Relaxed structures: TaIrCu4

One point defect at a time was put into TaIrCu4: Ta vacancy; Ta-on-Ir antisite. The perfect cell has 24 atoms. Its lattice was held, and the atoms relaxed.

A neutral Ta vacancy in TaIrCu4 (F-43m), 24-atom cell, relaxed in r2SCAN (VASP):
{"group": "P-43m", "cell": {"a": 6.711}, "sites": [["Cu", "4e", 0.3738, 0.3738, 0.3738], ["Cu", "12i", 0.1221, 0.1221, 0.371], ["Ir", "4e", 0.2636, 0.2636, 0.7364], ["Ta", "3c", 0, 0.5, 0.5]]}

A neutral Ta vacancy in TaIrCu4 (F-43m), 24-atom cell, relaxed in PBEsol (GPAW):
{"group": "P-43m", "cell": {"a": 6.696}, "sites": [["Cu", "4e", 0.374, 0.374, 0.374], ["Cu", "12i", 0.1223, 0.1223, 0.3713], ["Ir", "4e", 0.2632, 0.2632, 0.7368], ["Ta", "3c", 0, 0.5, 0.5]]}

A neutral Ta-on-Ir antisite in TaIrCu4 (F-43m), 24-atom cell, relaxed in r2SCAN (VASP):
{"group": "P-43m", "cell": {"a": 6.711}, "sites": [["Cu", "4e", 0.1256, 0.1256, 0.1256], ["Cu", "12i", 0.1266, 0.3757, 0.3757], ["Ir", "3d", 0, 0, 0.5], ["Ta", "1b", 0.5, 0.5, 0.5], ["Ta", "4e", 0.243, 0.243, 0.757]]}

A neutral Ta-on-Ir antisite in TaIrCu4 (F-43m), 24-atom cell, relaxed in PBEsol (GPAW):
{"group": "P-43m", "cell": {"a": 6.696}, "sites": [["Cu", "4e", 0.1255, 0.1255, 0.1255], ["Cu", "12i", 0.1262, 0.3754, 0.3754], ["Ir", "3d", 0, 0, 0.5], ["Ta", "1b", 0.5, 0.5, 0.5], ["Ta", "4e", 0.2435, 0.2435, 0.7565]]}
